Relaxed structures from a DFT study of interstitial Si in Cu2O (Pn-3m)

They can include metastable forms and reference structures, such as a clean host or a free molecule. Learned potentials proposed many of the starting structures, and made any amorphous part.

A periodic cell (Cu36O18Si, charge +1, atomic moments summing to 0.9 μB), relaxed in r2SCAN:
55
Lattice="0 -4.2466 -8.4931 -8.4931 0 4.2466 -4.2466 8.4931 0" pbc="T T T"
O -3.607 0.601 -6.898
Cu -4.269 -2.195 -6.256
Cu -6.401 4.29 -6.332
Cu -6.406 -0.072 -6.236
Cu -2.315 -0.4 -6.02
Cu -4.628 1.872 -6.013
O -9.345 3.426 -5.571
O -0.951 -1.285 -5.192
O -5.415 -1.216 -5.186
O -5.519 3.203 -5.14
Cu -8.595 -0.007 -4.261
Cu -4.266 4.236 -4.288
Cu -6.454 -2.311 -4.167
Cu -8.407 4.255 -4.24
Cu -2.07 -2.304 -4.122
Cu -4.413 -0.08 -4.124
Cu -6.552 2.107 -4.078
Cu -2.14 2.184 -4.134
O -7.483 -3.443 -3.174
O -3.325 1.112 -3.219
O -7.615 0.993 -3.079
Si -10.917 1.768 -3.035
O -7.387 5.164 -3.019
Cu -4.18 6.353 -2.379
Cu -2.195 0.042 -2.235
Cu -8.476 -2.329 -2.107
Cu -6.395 0.023 -2.119
Cu -8.407 6.371 -2.095
Cu -8.619 2.055 -1.954
Cu -4.213 2.209 -2.032
Cu -10.63 4.08 -2.047
Cu -6.222 4.237 -1.939
O -5.285 7.437 -1.334
O -5.162 -0.919 -1.143
O -9.468 3.273 -0.824
O -5.054 3.334 -0.845
Cu -3.786 4.719 -0.497
Cu -10.459 6.426 -0.185
Cu -4.236 8.39 -0.168
Cu -6.221 6.428 -0.108
Cu -8.444 -0.037 -0.041
Cu -4.122 0.137 -0.045
Cu -2.061 2.153 -0.033
Cu -6.243 2.278 0.058
Cu -8.302 4.338 0.099
O -11.541 5.323 0.783
O -7.43 1.159 0.909
O -3.119 1.178 1.089
O -7.154 5.385 1.089
Cu -6.26 0.171 1.914
Cu -8.47 2.148 2.048
Cu -10.567 4.254 1.952
Cu -8.281 6.522 1.976
O -9.558 3.185 3.083
Cu -10.64 6.366 3.331

A periodic cell (Cu36O18Si, charge +1, atomic moments summing to 0.9 μB), relaxed in r2SCAN:
55
Lattice="0 -4.2466 -8.4931 -8.4931 0 4.2466 -4.2466 8.4931 0" pbc="T T T"
O -3.114 1.065 -7.419
Cu -0.522 -2.498 -6.821
Cu -1.993 -0.017 -6.42
Cu -4.197 2.172 -6.425
Cu -6.522 4.271 -6.35
Cu -4.377 -1.974 -6.343
O -0.825 -1.124 -5.516
O -5.321 3.214 -5.404
O -5.298 -0.805 -5.313
O -9.403 3.194 -5.28
Cu -1.939 -2.069 -4.382
Cu -8.539 -0.024 -4.307
Cu -4.233 0.236 -4.254
Cu -6.339 2.135 -4.328
Cu -4.255 4.224 -4.305
Cu -8.3 4.272 -4.28
Cu -2.091 2.088 -4.166
Cu -10.506 2.193 -4.152
Cu -6.069 -1.821 -4.014
Si -11.655 4.487 -3.894
O -7.354 0.979 -3.322
O -7.292 5.428 -3.281
O -3.26 1.227 -3.066
O -6.94 -2.848 -2.737
Cu -2.225 -0.068 -2.292
Cu -4.234 6.294 -2.343
Cu -4.12 -2.056 -2.166
Cu -8.379 1.962 -2.176
Cu -6.363 4.29 -2.16
Cu -6.306 0.041 -2.138
Cu -4.358 2.234 -2.003
Cu -10.241 4.33 -1.827
O -5.424 7.252 -1.356
O -5.255 -1.056 -1.103
O -9.398 2.929 -1.014
O -5.448 3.253 -0.938
Cu -6.441 6.237 -0.226
Cu -8.339 -0.115 -0.073
Cu -4.338 0.028 0.029
Cu -1.047 0.121 -0.015
Cu -2.381 2.206 0.042
Cu -8.425 4.077 0.031
Cu -4.239 4.271 0.04
Cu -10.494 6.378 0.009
Cu -6.46 2.114 0.111
O -11.587 5.245 0.937
O -7.476 5.322 0.969
O -7.484 0.982 1.149
O -3.425 1.111 1.153
Cu -10.624 4.221 2.099
Cu -6.414 4.357 2.082
Cu -8.457 6.398 2.066
Cu -8.607 2.039 2.161
Cu -6.363 0.043 2.29
O -9.664 3.141 3.21
